Crystal record: CsBaFeO3 (Cmce)

The starting structure is that of KBaFeO3 (Cmce), with K replaced by Cs.

VASP relaxed the atoms and the lattice in PBE+U, with PBE PAW potentials (O, Fe_pv, Cs_sv, Ba_sv_GW), a 520 eV cutoff, Gaussian smearing of 0.05 eV, U = 5.3 eV on Fe d and 4×4×2 k-points along the computed cell's own vectors. r2SCAN was run once at that geometry, with no U, from the same starting spins. The spins are collinear and spin–orbit coupling is left out, so no moment has an orbital part. An atom's moment is the part within a sphere round it, so the atoms' moments needn't add up to the cell's. In a test, such moments on V to Ni lay typically 0.2 to 0.4 μB from measured ordered moments. In a test, a search of spin orders like the one below ended with antiparallel spins for three in four known antiferromagnets, and with parallel ones for seven in eight ferromagnets.

Computing times, on virtual CPUs of a shared server
Method | k-points | Work | Runs | Total CPU time
PBE+U (VASP) | 4×4×2 | 1 cell of 24 atoms, relaxed | 6 | 5.7 h
r2SCAN (VASP) | 4×4×2 | 1 cell of 24 atoms, fixed geometry | 1 | 94 min
A total includes any relaxation, mostly from another method's geometry, and further runs for band edges, spin states, other properties or references, whose cells and meshes can differ.

The PBE+U formation energy is against the pure elements, each relaxed by the same method but with no U on Fe. It includes the fitted corrections of Wang et al. (2021) that the Materials Project uses: −0.687 eV for each O and −2.256 eV for each Fe. In a test on known compounds, such values lay typically 0.05 eV per atom from measured enthalpies, and over 0.18 in one case of ten. It doesn't show whether the crystal is stable against other compounds.

Net spin moment of the 24-atom cell: PBE+U gives 0.00 μB, r2SCAN gives 0.00 μB
Formation energy: PBE+U gives −2.182 eV/atom
Volume: PBE+U gives 19.96 Å³ per atom

In PBE+U the state given has antiparallel spins that cancel, and a gap at the computed k-points. Its spins started with sizes of 5 μB on Fe. The crystal was first relaxed from a start with parallel spins, and two other patterns of signs were then tried at that geometry. The lower lay 105 meV per atom of Fe below the first state, so it was relaxed in its turn and is the one given. The first had parallel spins, with a net moment of 20.00 μB for this cell. An order that wasn't tried may lie lower. The relaxation kept the symmetry of the atoms and their starting spins. Any distortions of under 0.02 Å were then averaged out.

The crystal is orthorhombic (Cmce). Its 24-atom cell in JSON:
{"lattice_angstrom": [[3.0157, -6.0462, 0.0], [3.0157, 6.0462, 0.0], [0.0, 0.0, 13.1372]], "species": ["O", "O", "O", "O", "O", "O", "O", "O", "O", "O", "O", "O", "Fe", "Fe", "Fe", "Fe", "Cs", "Cs", "Cs", "Cs", "Ba", "Ba", "Ba", "Ba"], "fractional": [[0.4887, 0.0113, 0.25], [0.0113, 0.4887, 0.75], [0.5113, 0.9887, 0.75], [0.9887, 0.5113, 0.25], [0.9241, 0.0759, 0.3842], [0.0759, 0.9241, 0.6158], [0.5759, 0.4241, 0.8842], [0.1854, 0.8146, 0.0497], [0.6854, 0.3146, 0.4503], [0.3146, 0.6854, 0.5497], [0.8146, 0.1854, 0.9503], [0.4241, 0.5759, 0.1158], [0.7233, 0.2767, 0.8347], [0.2233, 0.7767, 0.6653], [0.2767, 0.7233, 0.1653], [0.7767, 0.2233, 0.3347], [0.9629, 0.0371, 0.1439], [0.0371, 0.9629, 0.8561], [0.5371, 0.4629, 0.6439], [0.4629, 0.5371, 0.3561], [0.1486, 0.8514, 0.4213], [0.3514, 0.6486, 0.9213], [0.6486, 0.3514, 0.0787], [0.8514, 0.1486, 0.5787]]}

Spin moments in μB, in the same order of atoms:
PBE+U: 0.00 0.00 0.00 0.00 0.16 −0.16 0.16 −0.18 0.18 −0.18 0.18 −0.16 4.11 −4.11 −4.11 4.11 0.00 0.00 0.00 0.00 0.00 0.00 0.00 0.00
r2SCAN: 0.00 0.00 0.00 0.00 0.22 −0.22 0.22 −0.24 0.24 −0.24 0.24 −0.22 3.85 −3.85 −3.85 3.85 0.00 0.00 0.00 0.00 0.00 0.00 0.00 0.00